Relaxed structures: InSiTe2S

Hydrostatic pressure was applied to InSiTe2S. The atoms and the lattice relaxed at each pressure.

InSiTe2S (C2), relaxed in r2SCAN+D3(BJ)-ATM:
{"group": "C2", "cell": {"a": 6.828, "b": 11.715, "c": 7.153, "beta": 91.55}, "sites": [["In", "2a", 0, 0.3369, 0], ["In", "2a", 0, 0.6768, 0], ["S", "4c", 0.1723, 0.8351, 0.2268], ["Si", "4c", 0.0175, 0.9879, 0.1601], ["Te", "4c", 0.1717, 0.4999, 0.2704], ["Te", "4c", 0.1786, 0.1702, 0.2677]]}

InSiTe2S (C2), at 0.5 GPa, relaxed in r2SCAN+D3(BJ):
{"group": "C2", "cell": {"a": 6.801, "b": 11.667, "c": 7.002, "beta": 91.56}, "sites": [["In", "2a", 0, 0.3363, 0], ["In", "2a", 0, 0.6768, 0], ["S", "4c", 0.1723, 0.8348, 0.2323], ["Si", "4c", 0.0176, 0.988, 0.1634], ["Te", "4c", 0.1709, 0.4998, 0.2752], ["Te", "4c", 0.1787, 0.1708, 0.2735]]}

InSiTe2S (C2), at 0.5 GPa, relaxed in rVV10:
{"group": "C2", "cell": {"a": 6.942, "b": 11.863, "c": 6.962, "beta": 91.25}, "sites": [["In", "2a", 0, 0.3363, 0], ["In", "2a", 0, 0.677, 0], ["S", "4c", 0.1682, 0.8359, 0.2409], ["Si", "4c", 0.0163, 0.9876, 0.1667], ["Te", "4c", 0.1705, 0.4995, 0.2828], ["Te", "4c", 0.1764, 0.1704, 0.2812]]}

InSiTe2S (C2), at 0.5 GPa, relaxed in r2SCAN+D3(BJ)-ATM:
{"group": "C2", "cell": {"a": 6.808, "b": 11.679, "c": 7.04, "beta": 91.56}, "sites": [["In", "2a", 0, 0.3365, 0], ["In", "2a", 0, 0.6768, 0], ["S", "4c", 0.1723, 0.8348, 0.2308], ["Si", "4c", 0.0176, 0.988, 0.1625], ["Te", "4c", 0.1711, 0.4999, 0.274], ["Te", "4c", 0.1786, 0.1706, 0.2719]]}

InSiTe2S (C2), at 0.5 GPa, relaxed in HSE06+D3(BJ):
{"group": "C2", "cell": {"a": 6.709, "b": 11.515, "c": 6.745, "beta": 91.52}, "sites": [["In", "2a", 0, 0.3355, 0], ["In", "2a", 0, 0.6769, 0], ["S", "4c", 0.1732, 0.8336, 0.2409], ["Si", "4c", 0.018, 0.9884, 0.1686], ["Te", "4c", 0.169, 0.4996, 0.2827], ["Te", "4c", 0.1794, 0.1722, 0.283]]}

InSiTe2S (C2), at 1 GPa, relaxed in r2SCAN+D3(BJ):
{"group": "C2", "cell": {"a": 6.783, "b": 11.635, "c": 6.92, "beta": 91.54}, "sites": [["In", "2a", 0, 0.3361, 0], ["In", "2a", 0, 0.6768, 0], ["S", "4c", 0.1723, 0.8346, 0.2353], ["Si", "4c", 0.0177, 0.9881, 0.1651], ["Te", "4c", 0.1704, 0.4997, 0.2779], ["Te", "4c", 0.1787, 0.1712, 0.2766]]}

InSiTe2S (C2), at 1 GPa, relaxed in rVV10:
{"group": "C2", "cell": {"a": 6.919, "b": 11.826, "c": 6.896, "beta": 91.26}, "sites": [["In", "2a", 0, 0.336, 0], ["In", "2a", 0, 0.6769, 0], ["S", "4c", 0.1685, 0.8356, 0.2435], ["Si", "4c", 0.0165, 0.9877, 0.168], ["Te", "4c", 0.17, 0.4994, 0.2848], ["Te", "4c", 0.1767, 0.1708, 0.2837]]}

InSiTe2S (C2), at 1 GPa, relaxed in r2SCAN+D3(BJ)-ATM:
{"group": "C2", "cell": {"a": 6.789, "b": 11.647, "c": 6.954, "beta": 91.55}, "sites": [["In", "2a", 0, 0.3362, 0], ["In", "2a", 0, 0.6768, 0], ["S", "4c", 0.1723, 0.8346, 0.2341], ["Si", "4c", 0.0177, 0.988, 0.1644], ["Te", "4c", 0.1706, 0.4998, 0.2767], ["Te", "4c", 0.1787, 0.171, 0.2753]]}

InSiTe2S (C2), at 1 GPa, relaxed in HSE06+D3(BJ):
{"group": "C2", "cell": {"a": 6.691, "b": 11.485, "c": 6.692, "beta": 91.52}, "sites": [["In", "2a", 0, 0.3352, 0], ["In", "2a", 0, 0.6769, 0], ["S", "4c", 0.1733, 0.8334, 0.2432], ["Si", "4c", 0.0182, 0.9885, 0.1697], ["Te", "4c", 0.1686, 0.4995, 0.2844], ["Te", "4c", 0.1796, 0.1725, 0.2852]]}

InSiTe2S (C2), at 2 GPa, relaxed in r2SCAN+D3(BJ):
{"group": "C2", "cell": {"a": 6.745, "b": 11.576, "c": 6.8, "beta": 91.55}, "sites": [["In", "2a", 0, 0.3356, 0], ["In", "2a", 0, 0.6768, 0], ["S", "4c", 0.1726, 0.8341, 0.2401], ["Si", "4c", 0.0179, 0.9882, 0.1677], ["Te", "4c", 0.1695, 0.4996, 0.2816], ["Te", "4c", 0.179, 0.1718, 0.2814]]}

InSiTe2S (C2), at 2 GPa, relaxed in rVV10:
{"group": "C2", "cell": {"a": 6.877, "b": 11.76, "c": 6.792, "beta": 91.29}, "sites": [["In", "2a", 0, 0.3356, 0], ["In", "2a", 0, 0.6768, 0], ["S", "4c", 0.169, 0.8351, 0.2477], ["Si", "4c", 0.0169, 0.9878, 0.1701], ["Te", "4c", 0.1693, 0.4992, 0.2879], ["Te", "4c", 0.1772, 0.1716, 0.2878]]}

InSiTe2S (C2), at 2 GPa, relaxed in r2SCAN+D3(BJ)-ATM:
{"group": "C2", "cell": {"a": 6.752, "b": 11.588, "c": 6.825, "beta": 91.55}, "sites": [["In", "2a", 0, 0.3358, 0], ["In", "2a", 0, 0.6768, 0], ["S", "4c", 0.1726, 0.8342, 0.2391], ["Si", "4c", 0.0179, 0.9881, 0.1671], ["Te", "4c", 0.1697, 0.4997, 0.2808], ["Te", "4c", 0.1789, 0.1717, 0.2803]]}

InSiTe2S (C2), at 2 GPa, relaxed in HSE06+D3(BJ):
{"group": "C2", "cell": {"a": 6.655, "b": 11.432, "c": 6.605, "beta": 91.54}, "sites": [["In", "2a", 0, 0.3348, 0], ["In", "2a", 0, 0.6769, 0], ["S", "4c", 0.1738, 0.8331, 0.2469], ["Si", "4c", 0.0186, 0.9886, 0.1716], ["Te", "4c", 0.168, 0.4994, 0.2872], ["Te", "4c", 0.18, 0.1731, 0.2888]]}
